Computed properties of C3GeSi6 (R3m)

This crystal was built from Sn3GeSi6 (R3m; itself made from Si by substitution) by replacing Sn by C.

Method
The DFT code relaxed the cell in PBEsol, with the DFT code's soft PAW datasets, plane waves to 420 eV, Gaussian smearing of 0.1 eV. A copy was also relaxed with the machine-learned potential PET-MAD-S 1.6.

Computing times, on virtual CPUs of a shared Intel Xeon (Granite Rapids) server
Method | k-points | One run
PBEsol | 9×9×9 | 2 min on 1 CPU
PET-MAD-S 1.6 | n/a | under 1 s on 1 CPU
One run is the wall time to compute the 10-atom cell from scratch, at fixed geometry with those k-points, plus any analysis of its bands, orbitals and charges, which differs between methods.

The density of states is a broadened average over interpolated bands, and can be 20% or more from the value at the Fermi level itself. The formation energy's elemental references include diamond-cubic C.

Structure
The crystal is trigonal, R3m (No. 160, hexagonal axes), with a = 3.316 Å, c = 43.557 Å. Its sites are Si 3a (0, 0, 0.1026), 3a (0, 0, 0.8523), 3a (0, 0, 0.4924), 3a (0, 0, 0.9059), 3a (0, 0, 0.6553), 3a (0, 0, 0.2955); Ge 3a (0, 0, 0.0472); C 3a (0, 0, 0.6984), 3a (0, 0, 0.4485), 3a (0, 0, 0.2519).

Stability
At 0 K, PET-MAD-S 1.6 finds no imaginary vibration in a supercell of 40 atoms. In PBEsol it is unstable against its elements.

Properties
Formation energy (eV/atom): PBEsol gives 0.294, PET-MAD-S 1.6 gives 0.290
Volume per atom (Å³): PBEsol gives 13.83, PET-MAD-S 1.6 gives 13.93
Bulk modulus (GPa): PET-MAD-S 1.6 gives 124
Density of states at E_F (states/eV per atom): PBEsol gives 0.18

It has no band gap in PBEsol. The tight-binding model GFN1-xTB disagrees on the volume per atom, giving 15.52 Å³.